Relaxed structures: MnCdAl2

In MnCdAl2, every Al atom was replaced by Ni or Zn. Each began in the structure of MnCdAl2, and the atoms and the lattice relaxed within its symmetry.

MnCdAl2 (I4/mmm), spin-polarized, relaxed in PBEsol (VASP):
{"group": "I4/mmm", "cell": {"a": 3.913, "c": 8.01}, "sites": [["Al", "4d", 0, 0.5, 0.25], ["Cd", "2b", 0, 0, 0.5], ["Mn", "2a", 0, 0, 0]]}

MnCdAl2 (I4/mmm), spin-polarized, relaxed in LDA (our DFT code):
{"group": "I4/mmm", "cell": {"a": 3.842, "c": 7.906}, "sites": [["Al", "4d", 0, 0.5, 0.25], ["Cd", "2b", 0, 0, 0.5], ["Mn", "2a", 0, 0, 0]]}

MnCdAl2 (I4/mmm), spin-polarized, relaxed in r2SCAN (our DFT code):
{"group": "I4/mmm", "cell": {"a": 4.011, "c": 8.098}, "sites": [["Al", "4d", 0, 0.5, 0.25], ["Cd", "2b", 0, 0, 0.5], ["Mn", "2a", 0, 0, 0]]}

MnCdNi2 (I4/mmm), spin-polarized, relaxed in LDA (our DFT code):
{"group": "I4/mmm", "cell": {"a": 3.825, "c": 6.796}, "sites": [["Cd", "2b", 0, 0, 0.5], ["Mn", "2a", 0, 0, 0], ["Ni", "4d", 0, 0.5, 0.25]]}

MnCdNi2 (I4/mmm), spin-polarized, relaxed in r2SCAN (our DFT code):
{"group": "I4/mmm", "cell": {"a": 3.972, "c": 6.815}, "sites": [["Cd", "2b", 0, 0, 0.5], ["Mn", "2a", 0, 0, 0], ["Ni", "4d", 0, 0.5, 0.25]]}

MnCdZn2 (I4/mmm), spin-polarized, relaxed in LDA (our DFT code):
{"group": "I4/mmm", "cell": {"a": 4.033, "c": 7.063}, "sites": [["Cd", "2b", 0, 0, 0.5], ["Mn", "2a", 0, 0, 0], ["Zn", "4d", 0, 0.5, 0.25]]}

MnCdZn2 (I4/mmm), spin-polarized, relaxed in r2SCAN (our DFT code):
{"group": "I4/mmm", "cell": {"a": 4.208, "c": 7.232}, "sites": [["Cd", "2b", 0, 0, 0.5], ["Mn", "2a", 0, 0, 0], ["Zn", "4d", 0, 0.5, 0.25]]}

MnCdNi2 (I4/mmm), held on the lattice of MnCdAl2, spin-polarized, relaxed in PBEsol (VASP):
{"group": "I4/mmm", "cell": {"a": 3.913, "c": 8.01}, "sites": [["Cd", "2b", 0, 0, 0.5], ["Mn", "2a", 0, 0, 0], ["Ni", "4d", 0, 0.5, 0.25]]}

MnCdNi2 (I4/mmm), held on the lattice of MnCdAl2, spin-polarized, relaxed in LDA (our DFT code):
{"group": "I4/mmm", "cell": {"a": 3.842, "c": 7.906}, "sites": [["Cd", "2b", 0, 0, 0.5], ["Mn", "2a", 0, 0, 0], ["Ni", "4d", 0, 0.5, 0.25]]}

MnCdNi2 (I4/mmm), held on the lattice of MnCdAl2, spin-polarized, relaxed in r2SCAN (our DFT code):
{"group": "I4/mmm", "cell": {"a": 4.011, "c": 8.099}, "sites": [["Cd", "2b", 0, 0, 0.5], ["Mn", "2a", 0, 0, 0], ["Ni", "4d", 0, 0.5, 0.25]]}
